Relaxed structures: Cu2ZnSnSe4

In Cu2ZnSnSe4, one Sn atom in 4 was replaced by Mo, Ag or Cd. All runs used one cell of 32 atoms, in which the atoms and the lattice relaxed.

Mo substituting for Sn in Cu2ZnSnSe4 (I-4), 1 in 4, spin-polarized, relaxed in r2SCAN:
{"group": "I-4", "cell": {"a": 8.033, "c": 22.628}, "sites": [["Cu", "4e", 0, 0, 0.2512], ["Cu", "4f", 0, 0.5, 0.5011], ["Cu", "8g", 0.2456, 0.7485, 0.3734], ["Mo", "2c", 0, 0.5, 0.25], ["Se", "8g", 0.0022, 0.752, 0.3115], ["Se", "8g", 0.0036, 0.2642, 0.0648], ["Se", "8g", 0.0042, 0.7635, 0.8148], ["Se", "8g", 0.0053, 0.2614, 0.5662], ["Sn", "2a", 0, 0, 0], ["Sn", "2b", 0, 0, 0.5], ["Sn", "2d", 0, 0.5, 0.75], ["Zn", "8g", 0.2477, 0.2501, 0.3742]]}

Mo substituting for Sn in Cu2ZnSnSe4 (I-4), 1 in 4, spin-polarized, relaxed in PBEsol:
{"group": "I-4", "cell": {"a": 7.976, "c": 22.468}, "sites": [["Cu", "4e", 0, 0, 0.2513], ["Cu", "4f", 0, 0.5, 0.5016], ["Cu", "8g", 0.2458, 0.748, 0.3733], ["Mo", "2c", 0, 0.5, 0.25], ["Se", "8g", 0.0034, 0.7518, 0.3109], ["Se", "8g", 0.0049, 0.268, 0.065], ["Se", "8g", 0.0051, 0.7668, 0.8151], ["Se", "8g", 0.0065, 0.2639, 0.5671], ["Sn", "2a", 0, 0, 0], ["Sn", "2b", 0, 0, 0.5], ["Sn", "2d", 0, 0.5, 0.75], ["Zn", "8g", 0.2474, 0.2507, 0.3742]]}

Mo substituting for Sn in Cu2ZnSnSe4 (I-4), 1 in 4, spin-polarized, relaxed in r2SCAN+rVV10:
{"group": "I-4", "cell": {"a": 7.995, "c": 22.519}, "sites": [["Cu", "4e", 0, 0, 0.2513], ["Cu", "4f", 0, 0.5, 0.5011], ["Cu", "8g", 0.2455, 0.7484, 0.3734], ["Mo", "2c", 0, 0.5, 0.25], ["Se", "8g", 0.0022, 0.7526, 0.3116], ["Se", "8g", 0.0036, 0.2648, 0.0649], ["Se", "8g", 0.0043, 0.7641, 0.8149], ["Se", "8g", 0.0056, 0.2619, 0.5663], ["Sn", "2a", 0, 0, 0], ["Sn", "2b", 0, 0, 0.5], ["Sn", "2d", 0, 0.5, 0.75], ["Zn", "8g", 0.2478, 0.25, 0.3742]]}

Mo substituting for Sn in Cu2ZnSnSe4 (I-4), 1 in 4, spin-polarized, relaxed in HSE06:
{"group": "I-4", "cell": {"a": 8.088, "c": 22.729}, "sites": [["Cu", "4e", 0, 0, 0.2508], ["Cu", "4f", 0, 0.5, 0.501], ["Cu", "8g", 0.2463, 0.7491, 0.3737], ["Mo", "2c", 0, 0.5, 0.25], ["Se", "8g", 0.0008, 0.7484, 0.3112], ["Se", "8g", 0.0026, 0.2598, 0.0642], ["Se", "8g", 0.0031, 0.7592, 0.8143], ["Se", "8g", 0.0034, 0.2574, 0.5655], ["Sn", "2a", 0, 0, 0], ["Sn", "2b", 0, 0, 0.5], ["Sn", "2d", 0, 0.5, 0.75], ["Zn", "8g", 0.2484, 0.2506, 0.3743]]}

Ag substituting for Sn in Cu2ZnSnSe4 (I-4), 1 in 4, relaxed in r2SCAN:
{"group": "I-4", "cell": {"a": 8.048, "c": 22.608}, "sites": [["Ag", "2c", 0, 0.5, 0.25], ["Cu", "4e", 0, 0, 0.2539], ["Cu", "4f", 0, 0.5, 0.0022], ["Cu", "8g", 0.2457, 0.2468, 0.6256], ["Se", "8g", 0.003, 0.764, 0.8147], ["Se", "8g", 0.0032, 0.2665, 0.564], ["Se", "8g", 0.0037, 0.2619, 0.0667], ["Se", "8g", 0.0078, 0.763, 0.3143], ["Sn", "2a", 0, 0, 0], ["Sn", "2b", 0, 0, 0.5], ["Sn", "2d", 0, 0.5, 0.75], ["Zn", "8g", 0.2408, 0.2466, 0.3722]]}

Ag substituting for Sn in Cu2ZnSnSe4 (I-4), 1 in 4, relaxed in PBEsol:
{"group": "I-4", "cell": {"a": 7.991, "c": 22.419}, "sites": [["Ag", "2c", 0, 0.5, 0.25], ["Cu", "4e", 0, 0, 0.2532], ["Cu", "4f", 0, 0.5, 0.0018], ["Cu", "8g", 0.2461, 0.2476, 0.6257], ["Se", "8g", 0.004, 0.2687, 0.5648], ["Se", "8g", 0.004, 0.7672, 0.8151], ["Se", "8g", 0.005, 0.2651, 0.0671], ["Se", "8g", 0.0091, 0.7625, 0.3136], ["Sn", "2a", 0, 0, 0], ["Sn", "2b", 0, 0, 0.5], ["Sn", "2d", 0, 0.5, 0.75], ["Zn", "8g", 0.2405, 0.2471, 0.372]]}

Ag substituting for Sn in Cu2ZnSnSe4 (I-4), 1 in 4, relaxed in r2SCAN+rVV10:
{"group": "I-4", "cell": {"a": 8.01, "c": 22.483}, "sites": [["Ag", "2c", 0, 0.5, 0.25], ["Cu", "4e", 0, 0, 0.2536], ["Cu", "4f", 0, 0.5, 0.0023], ["Cu", "8g", 0.2455, 0.2473, 0.6255], ["Se", "8g", 0.0029, 0.2671, 0.5641], ["Se", "8g", 0.003, 0.7646, 0.8148], ["Se", "8g", 0.0038, 0.2624, 0.0669], ["Se", "8g", 0.0084, 0.7631, 0.3142], ["Sn", "2a", 0, 0, 0], ["Sn", "2b", 0, 0, 0.5], ["Sn", "2d", 0, 0.5, 0.75], ["Zn", "8g", 0.2405, 0.2467, 0.3721]]}

Ag substituting for Sn in Cu2ZnSnSe4 (I-4), 1 in 4, relaxed in HSE06:
{"group": "I-4", "cell": {"a": 8.079, "c": 22.793}, "sites": [["Ag", "2c", 0, 0.5, 0.25], ["Cu", "4e", 0, 0, 0.2534], ["Cu", "4f", 0, 0.5, 0.0026], ["Cu", "8g", 0.2458, 0.7538, 0.3748], ["Se", "8g", 0.0017, 0.7594, 0.8145], ["Se", "8g", 0.0021, 0.258, 0.066], ["Se", "8g", 0.0032, 0.2629, 0.563], ["Se", "8g", 0.0068, 0.7633, 0.3146], ["Sn", "2a", 0, 0, 0], ["Sn", "2b", 0, 0, 0.5], ["Sn", "2d", 0, 0.5, 0.75], ["Zn", "8g", 0.2415, 0.245, 0.3728]]}

Cd substituting for Sn in Cu2ZnSnSe4 (I-4), 1 in 4, relaxed in r2SCAN:
{"group": "I-4", "cell": {"a": 8.029, "c": 22.869}, "sites": [["Cd", "2c", 0, 0.5, 0.25], ["Cu", "4e", 0, 0, 0.2521], ["Cu", "4f", 0, 0.5, 0.0032], ["Cu", "8g", 0.2458, 0.2485, 0.6248], ["Se", "8g", 0.0034, 0.2677, 0.5629], ["Se", "8g", 0.0036, 0.7636, 0.8148], ["Se", "8g", 0.0039, 0.261, 0.0667], ["Se", "8g", 0.0063, 0.7663, 0.3162], ["Sn", "2a", 0, 0, 0], ["Sn", "2b", 0, 0, 0.5], ["Sn", "2d", 0, 0.5, 0.75], ["Zn", "8g", 0.2435, 0.2451, 0.3734]]}

Cd substituting for Sn in Cu2ZnSnSe4 (I-4), 1 in 4, relaxed in PBEsol:
{"group": "I-4", "cell": {"a": 7.97, "c": 22.708}, "sites": [["Cd", "2c", 0, 0.5, 0.25], ["Cu", "4e", 0, 0, 0.2515], ["Cu", "4f", 0, 0.5, 0.0031], ["Cu", "8g", 0.2457, 0.2492, 0.6249], ["Se", "8g", 0.0043, 0.2703, 0.5635], ["Se", "8g", 0.0046, 0.7665, 0.8152], ["Se", "8g", 0.0052, 0.2639, 0.0672], ["Se", "8g", 0.0075, 0.7672, 0.3158], ["Sn", "2a", 0, 0, 0], ["Sn", "2b", 0, 0, 0.5], ["Sn", "2d", 0, 0.5, 0.75], ["Zn", "8g", 0.2434, 0.2455, 0.3734]]}

Cd substituting for Sn in Cu2ZnSnSe4 (I-4), 1 in 4, relaxed in r2SCAN+rVV10:
{"group": "I-4", "cell": {"a": 7.987, "c": 22.761}, "sites": [["Cd", "2c", 0, 0.5, 0.25], ["Cu", "4e", 0, 0, 0.2519], ["Cu", "4f", 0, 0.5, 0.0035], ["Cu", "8g", 0.2455, 0.249, 0.6247], ["Se", "8g", 0.0033, 0.2685, 0.5629], ["Se", "8g", 0.0036, 0.7641, 0.8149], ["Se", "8g", 0.0039, 0.2613, 0.0669], ["Se", "8g", 0.0068, 0.7666, 0.3161], ["Sn", "2a", 0, 0, 0], ["Sn", "2b", 0, 0, 0.5], ["Sn", "2d", 0, 0.5, 0.75], ["Zn", "8g", 0.2434, 0.245, 0.3734]]}
